Tetragonal Mg3Ir2Ag from first principles

The starting structure is a calculated one from the Alexandria database (agm003437472).

The geometry is from r2SCAN (our DFT code, 500 eV cutoff) under symmetry constraints. Values from PBEsol (our DFT code) and the machine-learned potential PET-OMat-S follow a separate relaxation.

Computing times, on virtual CPUs of a shared AMD EPYC server
Method | k-points | One run
r2SCAN (our DFT code) | 11×11×4 | 42 s on 1 CPU
r2SCAN (VASP) | 11×11×4 | not given
PBEsol (our DFT code) | 11×11×4 | 27 s on 1 CPU
MS-PBEl (VASP) | 11×11×4 | not given
r2SCAN+rVV10 (our DFT code) | 11×11×4 | 27 s on 1 CPU
HSE06 (our DFT code) | 10×10×4 | 62 s on 4 CPUs
PET-OMat-S | n/a | under 1 s on 1 CPU
One run is the wall time to compute the 6-atom cell from scratch, at fixed geometry with those k-points, plus any analysis of its bands, orbitals and charges, which differs between methods.

The density of states is a broadened average over interpolated bands, and can be 20% or more from the value at the Fermi level itself.

Property | r2SCAN | PBEsol | PET-OMat-S
Formation energy (eV/atom) | −0.310 | −0.237 | −0.298
Volume per atom (Å³) | 15.68 | 15.51 | 16.13
Bulk modulus (GPa) | n/a | 118 | 102
Density of states at E_F (states/eV per atom) | 0.29 | 0.33 | n/a
Shear modulus (GPa) | n/a | 55 | 54
Debye temperature from elasticity (K) | n/a | 311 | 310
Highest phonon at Γ (cm⁻¹) | n/a | 360 | 347

It has no band gap in r2SCAN. It has none in HSE06 either. Local-orbital optB88-vdW in the program CP2K has no result, as it failed a test of convergence.

At 0 K, PBEsol finds no imaginary vibration at the zone centre.

The crystal is tetragonal (P4/mmm). Its primitive cell in fractional coordinates:
a, b, c = 3.181, 3.181, 9.296 Å; α, β, γ = 90°, 90°, 90°
Mg 0 0 0
Mg 0 0 0.3127
Mg 0 0 0.6873
Ag 0.5 0.5 0.5
Ir 0.5 0.5 0.1634
Ir 0.5 0.5 0.8366